Relaxed structures: In2AlSb3

In In2AlSb3, every Sb atom was replaced by P, As or Bi. Each began in the structure of In2AlSb3, and the atoms and the lattice relaxed within its symmetry.

In2AlBi3 (P3m1), relaxed in PBE (GPAW):
{"group": "P3m1", "cell": {"a": 4.735, "c": 11.602}, "sites": [["Al", "1a", 0, 0, 0.3323], ["Bi", "1a", 0, 0, 0.5722], ["Bi", "1b", "1/3", "2/3", 0.2612], ["Bi", "1c", "2/3", "1/3", 0.9159], ["In", "1b", "1/3", "2/3", 0.0061], ["In", "1c", "2/3", "1/3", 0.6623]]}

In2AlAs3 (P3m1), held on the lattice of In2AlSb3, relaxed in PBE (GPAW):
{"group": "P3m1", "cell": {"a": 4.581, "c": 11.224}, "sites": [["Al", "1a", 0, 0, 0.3366], ["As", "1a", 0, 0, 0.5709], ["As", "1b", "1/3", "2/3", 0.2624], ["As", "1c", "2/3", "1/3", 0.9157], ["In", "1b", "1/3", "2/3", 0.0047], ["In", "1c", "2/3", "1/3", 0.6596]]}
